LaFe2NiIn6 (Pmmn)

The starting structure is that of LaNi3In6 (Pmmn), with the Ni on one of its sites replaced by Fe.

VASP relaxed the atoms and the lattice in PBE, with PBE PAW potentials (Fe_pv, Ni_pv, In_d, La), a 520 eV cutoff, Gaussian smearing of 0.1 eV and 6×4×2 k-points along the computed cell's own vectors. The spins are collinear and spin–orbit coupling is left out, so no moment has an orbital part. An atom's moment is the part within a sphere round it, so the atoms' moments needn't add up to the cell's. In a test, such moments on V to Ni lay typically 0.2 to 0.4 μB from measured ordered moments. In a test, a search of spin orders like the one below ended with antiparallel spins for three in four known antiferromagnets, and with parallel ones for seven in eight ferromagnets.

Computing times, on virtual CPUs of a shared Intel Xeon server
Method | k-points | Work | Runs | Total CPU time
PBE (VASP) | 6×4×2 | 1 cell of 20 atoms, relaxed | 4 | 8.9 h
A total includes any relaxation, mostly from another method's geometry, and further runs for band edges, spin states, other properties or references, whose cells and meshes can differ.

The PBE formation energy is against the pure elements, each relaxed by the same method, and has no fitted corrections. In a test on known compounds, such values lay typically 0.05 eV per atom from measured enthalpies, and over 0.18 in one case of ten. It doesn't show whether the crystal is stable against other compounds.

Property | Method and value
Net spin moment of the 20-atom cell | PBE gives 8.59 μB
Formation energy | PBE gives −0.158 eV/atom
Volume | PBE gives 21.03 Å³ per atom

In PBE the state given has parallel spins, and no gap or one of under 0.1 eV. Its spins started with sizes of 3 μB on Fe and 1.5 μB on Ni. The crystal was first relaxed from a start with parallel spins, and two other patterns of signs were then tried at that geometry. The first state is the one given. The nearest other had antiparallel spins that cancel, and lay 148 meV per atom of Fe above it. An order that wasn't tried may lie lower. The relaxation kept the symmetry of the atoms and their starting spins. Any distortions of under 0.02 Å were then averaged out.

The crystal is orthorhombic (Pmmn). Its 20-atom cell in extended XYZ format, in Å:
20
Lattice="4.453 0 0 0 7.6482 0 0 0 12.3492" pbc="T T T"
Fe 0 2.568 0.663
Fe 0 5.08 0.663
Fe 2.226 1.256 11.686
Fe 2.226 6.393 11.686
Ni 2.226 0 6.625
Ni 0 3.824 5.724
In 0 5.434 10.27
In 0 6.127 7.185
In 0 3.824 3.093
In 2.226 1.61 2.079
In 0 0 0.21
In 0 2.214 10.27
In 2.226 3.824 12.139
In 2.226 6.038 2.079
In 2.226 2.302 5.164
In 0 1.522 7.185
In 2.226 5.346 5.164
In 2.226 0 9.257
La 2.226 3.824 8.331
La 0 0 4.018

Spin moments in μB, in the same order of atoms:
PBE: 2.29 2.29 2.29 2.29 0.01 0.01 −0.04 0.00 −0.03 −0.04 −0.08 −0.04 −0.08 −0.04 0.00 0.00 0.00 −0.03 −0.03 −0.03